Relaxed structures: Ga3Al4N3As4

The amount of Si in Ga3Al4N3As4 was varied, by putting it in place of one As atom (site 2 of 4) in cells of 28 and 14 atoms. In each cell the atoms and the lattice relaxed.

Ga3Al4N3As4 (Imm2), relaxed in HSE06:
{"group": "Imm2", "cell": {"a": 3.636, "b": 3.661, "c": 35.512}, "sites": [["Al", "2a", 0, 0, 0.1487], ["Al", "2a", 0, 0, 0.2835], ["Al", "2a", 0, 0, 0.5634], ["Al", "2a", 0, 0, 0.6975], ["As", "2b", 0, 0.5, 0.3265], ["As", "2b", 0, 0.5, 0.4679], ["As", "2b", 0, 0.5, 0.606], ["As", "2b", 0, 0.5, 0.7407], ["Ga", "2a", 0, 0, 0.0109], ["Ga", "2a", 0, 0, 0.4252], ["Ga", "2a", 0, 0, 0.8696], ["N", "2b", 0, 0.5, 0.0391], ["N", "2b", 0, 0.5, 0.1735], ["N", "2b", 0, 0.5, 0.8975]]}

Si substituting for As (site 2 of 4) in Ga3Al4N3As4 (Imm2), 12.5% Si, relaxed in r2SCAN:
28
Lattice="-3.5968 3.6255 0 -3.5968 -3.6255 0 1.7984 1.8128 18.1111" pbc="T T T"
Ga -3.597 0 0.387
Ga 0.001 0 0.387
N -3.597 -1.813 1.413
N -3.597 1.813 1.412
Al -1.798 -1.813 2.291
Al -1.799 1.813 2.291
As -5.395 0 3.818
As -1.798 0 3.818
Al -3.597 0 5.348
Al 0 0 5.348
N -3.597 -1.813 6.266
N -3.597 1.813 6.263
Al -5.394 1.813 7.138
Al -1.8 1.813 7.138
As -5.395 0 8.699
As -1.798 0 8.699
Al -3.597 0.021 10.238
Al -3.597 3.604 10.238
Si -3.597 1.813 11.838
As 0 1.813 11.838
Ga -5.34 1.813 13.436
Ga -1.854 1.813 13.436
N -1.798 0 14.443
N -1.798 3.626 14.442
Ga -3.597 -0.001 15.443
Ga 0 0.001 15.443
As -3.597 1.813 16.967
As 0 1.813 16.967

Si substituting for As (site 2 of 4) in Ga3Al4N3As4 (Imm2), 12.5% Si, relaxed in PBEsol:
28
Lattice="-3.584 3.6216 0 -3.584 -3.6216 0 1.792 1.8108 18.1311" pbc="T T T"
Ga -3.585 0 0.401
Ga 0.001 0 0.401
N -3.584 -1.811 1.412
N -3.584 1.811 1.412
Al -1.792 -1.811 2.279
Al -1.792 1.811 2.279
As -5.376 0 3.82
As -1.792 0 3.82
Al -3.584 0 5.373
Al 0 0 5.373
N -3.584 -1.811 6.268
N -3.584 1.811 6.265
Al -5.374 1.811 7.128
Al -1.794 1.811 7.128
As -5.376 0 8.699
As -1.792 0 8.699
Al -3.584 0.021 10.251
Al -3.584 3.6 10.251
Si -3.584 1.811 11.849
As 0 1.811 11.851
Ga -5.319 1.811 13.466
Ga -1.848 1.811 13.466
N -1.792 0 14.46
N -1.792 3.622 14.46
Ga -3.584 -0.001 15.46
Ga 0 0.001 15.46
As -3.584 1.811 16.987
As 0 1.811 16.988

Si substituting for As (site 2 of 4) in Ga3Al4N3As4 (Imm2), 25% Si, relaxed in r2SCAN:
14
Lattice="3.5599 0 0 0 3.5943 0 -1.78 1.7972 18.3976" pbc="T T T"
Ga 0 3.594 0.401
N 0 1.797 1.434
Al 1.78 1.797 2.328
As 1.78 3.594 3.868
Al 0 3.594 5.413
N 0 1.797 6.344
Al 1.78 1.797 7.234
As 1.78 3.594 8.807
Al 0 3.594 10.351
Si 0 1.797 12.028
Ga 1.78 1.797 13.693
N 1.78 3.594 14.707
Ga 0 3.594 15.721
As 0 1.797 17.254

Si substituting for As (site 2 of 4) in Ga3Al4N3As4 (Imm2), 25% Si, relaxed in PBEsol:
14
Lattice="3.5407 0 0 0 3.586 0 -1.7703 1.793 18.4677" pbc="T T T"
Ga 0 3.586 0.41
N 0 1.793 1.432
Al 1.77 1.793 2.317
As 1.77 3.586 3.879
Al 0 3.586 5.46
N 0 1.793 6.366
Al 1.77 1.793 7.254
As 1.77 3.586 8.84
Al 0 3.586 10.401
Si 0 1.793 12.076
Ga 1.77 1.793 13.754
N 1.77 3.586 14.761
Ga 0 3.586 15.775
As 0 1.793 17.315

Si substituting for As (site 2 of 4) in Ga3Al4N3As4 (Imm2), 25% Si, relaxed in HSE06:
14
Lattice="3.5537 0 0 0 3.5986 0 -1.7769 1.7993 18.4151" pbc="T T T"
Ga 0 3.599 0.42
N 0 1.799 1.441
Al 1.777 1.799 2.337
As 1.777 3.599 3.876
Al 0 3.599 5.422
N 0 1.799 6.342
Al 1.777 1.799 7.225
As 1.777 3.599 8.797
Al 0 3.599 10.346
Si 0 1.799 12.02
Ga 1.777 1.799 13.722
N 1.777 3.599 14.726
Ga 0 3.599 15.744
As 0 1.799 17.28
